Crystal record: In2B2PSbAs2 (C2)

In2B2PSbAs2 was built from In2Ga2PAs3 (C2; itself made from InAs by substitution) by replacing 33.3% of the As by Sb in an ordered pattern, then replacing Ga by B.

VASP relaxed the cell in PBE, with PBE PAW potentials (B, P, As, In_d, Sb), a 520 eV cutoff, Gaussian smearing of 0.02 eV. A copy was also relaxed with the machine-learned potential PET-OMAD-S.

Computing times, on virtual CPUs of a shared server
Method | k-points | One run
PBE (VASP) | 5×5×5 | 2.4 min on 1 CPU
PET-OMAD-S | n/a | under 1 s on 1 CPU
One run is the wall time to compute the 8-atom cell from scratch, at fixed geometry with those k-points, plus any analysis of its bands, orbitals and charges, which differs between methods.

The formation energy's elemental references include orthorhombic P.

Property | Method and value
Band gap (eV) | PBE gives 0.17
Formation energy (eV/atom) | PBE gives 0.071, PET-OMAD-S gives 0.056
Volume per atom (Å³) | PBE gives 20.85, PET-OMAD-S gives 20.06
Bulk modulus (GPa) | PET-OMAD-S gives 84
Highest TO phonon at Γ (cm⁻¹) | PBE gives 624, PET-OMAD-S gives 657

The PBE gap is so narrow that the bands may be crossed or inverted.

At 0 K, PBE finds no imaginary vibration at the zone centre. In PBE it is unstable against its elements.

data_In2B2PSbAs2
_symmetry_space_group_name_H-M 'C2'
_symmetry_Int_Tables_number 5
_cell_length_a 11.649
_cell_length_b 5.662
_cell_length_c 5.678
_cell_angle_alpha 90
_cell_angle_beta 117.02
_cell_angle_gamma 90
loop_
_atom_site_label
_atom_site_fract_x
_atom_site_fract_y
_atom_site_fract_z
P1 0 0.575 0.5
B1 0.374 0.2327 0.5976
Sb1 0 0.9179 0
As1 0.2512 0.4973 0.3293
In1 0.1271 0.2735 0.8647

In has 2 As at 2.66 to 2.68, 1 P at 2.57 and 1 Sb at 2.81 Å; B has 2 As at 2.15, 1 P at 2.00 and 1 Sb at 2.33 Å.